Relaxed structures: VTaC2

Films of VTaC2 with (11-20) faces were cut to different thicknesses. Each has the bulk's composition, and bare surfaces. Indices refer to the conventional cell of the ordered crystal (R-3m). On the cubic axes of the simpler crystal in which V and Ta aren't told apart, (11-20) is of the type {110}. The in-plane lattice was held at the bulk's, and all atoms relaxed.

The (11-20) surface of VTaC2 (R-3m), 4.6 Å film, relaxed in PBE:
12
Lattice="5.2667 0 0 -1.797 5.0162 0 0 0 16.0764" pbc="T T F"
C 0.793 1.259 6.478
C 2.677 3.757 6.478
Ta 2.633 0 6.613
V -0.898 2.508 6.743
V 0 0 8.038
C 3.548 1.243 8.038
Ta 1.735 2.508 8.038
C -0.078 3.773 8.038
V -0.898 2.508 9.333
Ta 2.633 0 9.463
C 0.793 1.259 9.598
C 2.677 3.757 9.598

The (11-20) surface of VTaC2 (R-3m), 6.2 Å film, relaxed in PBE:
16
Lattice="5.2667 0 0 -1.797 5.0162 0 0 0 17.6146" pbc="T T F"
C 0.788 1.251 6.497
C 2.682 3.765 6.497
Ta 2.633 0 6.623
V -0.898 2.508 6.78
V 0 0 7.928
C 3.545 1.246 8.005
Ta 1.735 2.508 7.967
C -0.076 3.77 8.005
Ta 2.633 0 9.647
C 0.823 1.262 9.61
C 2.647 3.754 9.61
V -0.898 2.508 9.686
V 0 0 10.834
Ta 1.735 2.508 10.991
C 3.58 1.257 11.118
C -0.11 3.759 11.118

The (11-20) surface of VTaC2 (R-3m), 7.7 Å film, relaxed in PBE:
20
Lattice="5.2667 0 0 -1.797 5.0162 0 0 0 19.1528" pbc="T T F"
C 0.785 1.263 6.477
C 2.685 3.753 6.477
Ta 2.633 0 6.631
V -0.898 2.508 6.778
V 0 0 7.915
C 3.553 1.256 8.022
Ta 1.735 2.508 7.981
C -0.083 3.76 8.022
Ta 2.633 0 9.576
C 0.815 1.246 9.576
V -0.898 2.508 9.576
C 2.654 3.771 9.576
C 3.553 1.256 11.131
C -0.083 3.76 11.131
V 0 0 11.237
Ta 1.735 2.508 11.172
V -0.898 2.508 12.375
Ta 2.633 0 12.522
C 0.785 1.263 12.676
C 2.685 3.753 12.676

The (11-20) surface of VTaC2 (R-3m), 9.2 Å film, relaxed in PBE:
24
Lattice="5.2667 0 0 -1.797 5.0162 0 0 0 20.691" pbc="T T F"
C 0.774 1.274 6.466
C 2.696 3.742 6.466
Ta 2.633 0 6.621
V -0.898 2.508 6.761
V 0 0 7.942
C 3.548 1.254 8.017
Ta 1.735 2.508 7.977
C -0.079 3.762 8.017
V -0.898 2.508 9.532
Ta 2.633 0 9.578
C 0.811 1.231 9.578
C 2.659 3.785 9.578
C 3.557 1.277 11.113
Ta 1.735 2.508 11.113
C -0.088 3.739 11.113
V 0 0 11.159
Ta 2.633 0 12.714
C 0.82 1.254 12.674
V -0.898 2.508 12.749
C 2.65 3.762 12.674
V 0 0 13.93
Ta 1.735 2.508 14.07
C 3.595 1.234 14.225
C -0.125 3.782 14.225
